Relaxed structures: Sc3SiSe2

Films of Sc3SiSe2 with (010) faces were cut to different thicknesses. Each has the bulk's composition, and bare surfaces. Indices refer to the conventional cell of the ordered crystal (C2/c). On the cubic axes of the simpler crystal in which Si and Se aren't told apart, (010) is of the type {110}. The in-plane lattice was held at the bulk's, and all atoms relaxed.

The (010) surface of Sc3SiSe2 (C2/c), 5.7 Å film, relaxed in r2SCAN:
12
Lattice="6.6849 -0.0046 0 -2.2712 6.3504 0 0 0 16.9172" pbc="T T F"
Si 5.014 -0.003 6.437
Se 0.536 3.174 6.434
Sc 2.797 1.558 6.696
Sc 4.96 4.785 6.696
Se 3.878 3.172 8.448
Se 1.671 -0.001 8.469
Sc -0.568 1.588 8.459
Sc 1.639 4.761 8.459
Sc 2.753 1.612 10.221
Sc -1.682 4.736 10.221
Se 5.014 -0.003 10.483
Si 0.536 3.174 10.48

The (010) surface of Sc3SiSe2 (C2/c), 5.7 Å film, relaxed in PBEsol:
12
Lattice="6.5977 -0.0002 0 -2.2374 6.2675 0 0 0 16.9172" pbc="T T F"
Si 4.948 0 6.445
Se 0.531 3.134 6.427
Sc 2.733 1.56 6.716
Sc -1.672 4.708 6.716
Se 3.83 3.134 8.449
Se 1.649 0 8.469
Sc -0.559 1.567 8.459
Sc 1.621 4.7 8.459
Sc 2.746 1.574 10.201
Sc 4.913 4.693 10.201
Se 4.948 0 10.49
Si 0.531 3.134 10.472

The (010) surface of Sc3SiSe2 (C2/c), 11.4 Å film, relaxed in r2SCAN:
24
Lattice="6.6849 -0.0046 0 -2.2712 6.3504 0 0 0 22.6402" pbc="T T F"
Si 5.014 -0.003 6.371
Se 0.536 3.174 6.366
Sc 2.829 1.525 6.727
Sc 4.927 4.819 6.727
Sc -0.554 1.603 8.305
Sc 1.625 4.746 8.305
Se 1.671 -0.001 8.515
Se 3.878 3.172 8.462
Se 5.014 -0.003 10.313
Si 0.536 3.174 10.264
Sc 2.744 1.672 10.487
Sc -1.673 4.676 10.487
Sc -0.598 1.674 12.154
Sc 1.67 4.674 12.154
Se 1.671 -0.001 12.328
Si 3.878 3.172 12.376
Se 5.014 -0.003 14.125
Se 0.536 3.174 14.178
Sc 2.789 1.6 14.336
Sc 4.967 4.743 14.336
Sc -0.514 1.527 15.913
Sc 1.585 4.821 15.913
Si 1.671 -0.001 16.269
Se 3.878 3.172 16.274

The (010) surface of Sc3SiSe2 (C2/c), 11.4 Å film, relaxed in PBEsol:
24
Lattice="6.5977 -0.0002 0 -2.2374 6.2675 0 0 0 22.6402" pbc="T T F"
Si 4.948 0 6.419
Se 0.531 3.134 6.405
Sc 2.755 1.531 6.786
Sc 4.904 4.736 6.786
Sc -0.551 1.576 8.354
Sc 1.613 4.691 8.354
Se 3.83 3.134 8.511
Se 1.649 0 8.565
Se 4.948 0 10.318
Si 0.531 3.134 10.275
Sc 2.721 1.63 10.485
Sc 4.938 4.637 10.485
Sc -0.577 1.63 12.156
Sc 1.639 4.638 12.156
Se 1.649 0 12.323
Si 3.83 3.134 12.365
Se 4.948 0 14.075
Se 0.531 3.134 14.129
Sc 2.747 1.576 14.286
Sc 4.912 4.691 14.286
Sc -0.544 1.531 15.855
Sc 1.605 4.736 15.855
Si 1.649 0 16.221
Se 3.83 3.134 16.235

The (010) surface of Sc3SiSe2 (C2/c), 17.2 Å film, relaxed in r2SCAN:
36
Lattice="6.6849 -0.0046 0 -2.2712 6.3504 0 0 0 28.3632" pbc="T T F"
Si 5.014 -0.003 6.334
Se 0.536 3.174 6.336
Sc 2.83 1.525 6.688
Sc 4.926 4.819 6.688
Sc -0.559 1.597 8.262
Sc 1.63 4.751 8.262
Se 3.878 3.172 8.419
Se 1.671 -0.001 8.469
Si 0.536 3.174 10.237
Se 5.014 -0.003 10.305
Sc 2.741 1.667 10.41
Sc -1.67 4.681 10.41
Sc -0.599 1.697 12.145
Sc 1.67 4.651 12.145
Se 1.671 -0.001 12.266
Si 3.878 3.172 12.296
Se 5.014 -0.003 14.141
Sc 2.775 1.585 14.182
Se 0.536 3.174 14.222
Sc -1.703 4.763 14.182
Si 1.671 -0.001 16.067
Se 3.878 3.172 16.097
Sc 6.148 1.474 16.218
Sc 1.608 4.87 16.218
Sc 2.808 1.503 17.953
Sc 4.948 4.84 17.953
Si 5.014 -0.003 18.126
Se 0.536 3.174 18.058
Se 1.671 -0.001 19.945
Se 3.878 3.172 19.894
Sc 6.108 1.574 20.101
Sc 1.648 4.77 20.101
Sc 2.719 1.646 21.675
Sc -1.648 4.702 21.675
Se 5.014 -0.003 22.028
Si 0.536 3.174 22.029

The (010) surface of Sc3SiSe2 (C2/c), 17.2 Å film, relaxed in PBEsol:
36
Lattice="6.5977 -0.0002 0 -2.2374 6.2675 0 0 0 28.3632" pbc="T T F"
Si 4.948 0 6.414
Se 0.531 3.134 6.41
Sc 2.759 1.531 6.78
Sc 4.9 4.736 6.78
Sc -0.556 1.57 8.346
Sc 1.618 4.698 8.346
Se 1.649 0 8.548
Se 3.83 3.134 8.501
Se 4.948 0 10.348
Si 0.531 3.134 10.283
Sc 2.717 1.626 10.445
Sc -1.655 4.642 10.445
Sc -0.579 1.656 12.182
Sc 1.64 4.612 12.182
Se 1.649 0 12.293
Si 3.83 3.134 12.316
Se 4.948 0 14.141
Sc 2.739 1.567 14.182
Se 0.531 3.134 14.222
Sc -1.678 4.701 14.182
Si 1.649 0 16.047
Se 3.83 3.134 16.07
Sc 6.058 1.478 16.181
Sc 1.601 4.789 16.181
Sc 2.762 1.508 17.918
Sc 4.897 4.759 17.918
Se 0.531 3.134 18.016
Si 4.948 0 18.08
Se 3.83 3.134 19.816
Se 1.649 0 19.862
Sc 6.035 1.564 20.017
Sc 1.624 4.703 20.017
Sc 2.72 1.602 21.583
Sc -1.659 4.665 21.583
Si 0.531 3.134 21.949
Se 4.948 0 21.953
